Relaxed structures: SnGeTe2

In SnGeTe2, every Te atom was replaced by S or Se. Each began in the structure of SnGeTe2, and the atoms and the lattice relaxed within its symmetry.

SnGeSe2 (R-3m), unstable to distortion according to a learned potential, relaxed in PBEsol (VASP):
{"group": "R-3m", "cell": {"a": 4.063, "c": 20.014}, "sites": [["Ge", "3b", 0, 0, 0.5], ["Se", "6c", 0, 0, 0.2439], ["Sn", "3a", 0, 0, 0]]}
